Relaxed structures: Au7Cu2In2

Biaxial strain was applied to Au7Cu2In2 in the (001) plane. Positive strain is tensile. Indices refer to the conventional cell of the ordered crystal (Immm). The atoms and the rest of the lattice relaxed, so that the only stress is the imposed one.

Au7Cu2In2 (Immm), -1.5% biaxial strain in the (001) plane, relaxed in r2SCAN (VASP):
{"group": "Immm", "cell": {"a": 3.704, "b": 7.999, "c": 13.146}, "sites": [["Au", "2b", 0, 0.5, 0.5], ["Au", "4j", 0, 0.5, 0.1684], ["Au", "8l", 0, 0.2647, 0.3363], ["Cu", "4i", 0, 0, 0.1741], ["In", "4g", 0, 0.2832, 0]]}

Au7Cu2In2 (Immm), -1.5% biaxial strain in the (001) plane, relaxed in PBEsol (VASP):
{"group": "Immm", "cell": {"a": 3.635, "b": 7.97, "c": 13.06}, "sites": [["Au", "2b", 0, 0.5, 0.5], ["Au", "4j", 0, 0.5, 0.1713], ["Au", "8l", 0, 0.2636, 0.3363], ["Cu", "4i", 0, 0, 0.1699], ["In", "4g", 0, 0.2868, 0]]}

Au7Cu2In2 (Immm), +1.5% biaxial strain in the (001) plane, relaxed in r2SCAN (VASP):
{"group": "Immm", "cell": {"a": 3.817, "b": 8.243, "c": 12.65}, "sites": [["Au", "2b", 0, 0.5, 0.5], ["Au", "4j", 0, 0.5, 0.1681], ["Au", "8l", 0, 0.2618, 0.3356], ["Cu", "4i", 0, 0, 0.1736], ["In", "4g", 0, 0.2768, 0]]}

Au7Cu2In2 (Immm), +1.5% biaxial strain in the (001) plane, relaxed in PBEsol (VASP):
{"group": "Immm", "cell": {"a": 3.746, "b": 8.212, "c": 12.582}, "sites": [["Au", "2b", 0, 0.5, 0.5], ["Au", "4j", 0, 0.5, 0.171], ["Au", "8l", 0, 0.2611, 0.3356], ["Cu", "4i", 0, 0, 0.17], ["In", "4g", 0, 0.2807, 0]]}

Au7Cu2In2 (Immm), +3% biaxial strain in the (001) plane, relaxed in r2SCAN (VASP):
{"group": "Immm", "cell": {"a": 3.873, "b": 8.365, "c": 12.382}, "sites": [["Au", "2b", 0, 0.5, 0.5], ["Au", "4j", 0, 0.5, 0.1677], ["Au", "8l", 0, 0.26, 0.3352], ["Cu", "4i", 0, 0, 0.1738], ["In", "4g", 0, 0.2728, 0]]}

Au7Cu2In2 (Immm), +3% biaxial strain in the (001) plane, relaxed in PBEsol (VASP):
{"group": "Immm", "cell": {"a": 3.801, "b": 8.334, "c": 12.32}, "sites": [["Au", "2b", 0, 0.5, 0.5], ["Au", "4j", 0, 0.5, 0.1707], ["Au", "8l", 0, 0.2595, 0.3352], ["Cu", "4i", 0, 0, 0.1701], ["In", "4g", 0, 0.2768, 0]]}

Au7Cu2In2 (Immm), +3% biaxial strain in the (001) plane, other dimensions held, relaxed in r2SCAN (VASP):
{"group": "Immm", "cell": {"a": 3.873, "b": 8.365, "c": 12.896}, "sites": [["Au", "2b", 0, 0.5, 0.5], ["Au", "4j", 0, 0.5, 0.1671], ["Au", "8l", 0, 0.2649, 0.3353], ["Cu", "4i", 0, 0, 0.1792], ["In", "4g", 0, 0.2758, 0]]}

Au7Cu2In2 (Immm), +3% biaxial strain in the (001) plane, other dimensions held, relaxed in PBEsol (VASP):
{"group": "Immm", "cell": {"a": 3.801, "b": 8.334, "c": 12.816}, "sites": [["Au", "2b", 0, 0.5, 0.5], ["Au", "4j", 0, 0.5, 0.1709], ["Au", "8l", 0, 0.263, 0.3353], ["Cu", "4i", 0, 0, 0.1729], ["In", "4g", 0, 0.2795, 0]]}
